Crystal record: Cu2H2NF (Pm)

This crystal was built from Li2H2NF (Pm; itself made from NaOH by substitution) by replacing Li by Cu.

Structure relaxed by PBE in a DFT program. Relaxed separately: the machine-learned potential SevenNet-0 and r2SCAN.

Computing times, on virtual CPUs of a shared Intel Xeon (Granite Rapids) server
Method | k-points | One run
PBE | 12×13×6 | 2 min on 1 CPU
r2SCAN | 12×13×6 | 3.7 min on 1 CPU
SevenNet-0 | n/a | under 1 s on 1 CPU
One run is the wall time to compute the 6-atom cell from scratch, at fixed geometry with those k-points, plus any analysis of its bands, orbitals and charges, which differs between methods.

An atom moved by 0.9 Å as the cell relaxed, so its bonds may not be those that it was built with. The cell's proportions changed by 28% as it relaxed. A machine-learned potential finds that this structure, once disturbed, distorts and gains at least 265 meV per atom. The density of states is a broadened average over interpolated bands, and can be 20% or more from the value at the Fermi level itself. The orbitals' densities at the program's own Fermi level add up to more than the PBE density of states. Two such values in three are over 10% too low, and some by half.

data_Cu2H2NF
_symmetry_space_group_name_H-M 'Pm'
_symmetry_Int_Tables_number 6
_cell_length_a 3.203
_cell_length_b 2.665
_cell_length_c 7.146
_cell_angle_alpha 90
_cell_angle_beta 90.25
_cell_angle_gamma 90
loop_
_atom_site_label
_atom_site_fract_x
_atom_site_fract_y
_atom_site_fract_z
H1 0.0149 0 0.5932
H2 0.642 0.5 0.5728
Cu1 0.5825 0 0.3174
Cu2 0.5804 0.5 0.8331
N1 0.6929 0 0.5867
F1 0.4873 0.5 0.0968

Property | PBE | SevenNet-0 | r2SCAN
Formation energy (eV/atom) | −0.082 | −0.190 | −0.150
Volume per atom (Å³) | 10.16 | 9.78 | 9.44
Density of states at E_F (states/eV per atom) | 0.06 | n/a | n/a

It has no band gap in PBE.

At 0 K, SevenNet-0 finds it unstable, with imaginary vibration at the zone centre (down to 2326i cm⁻¹).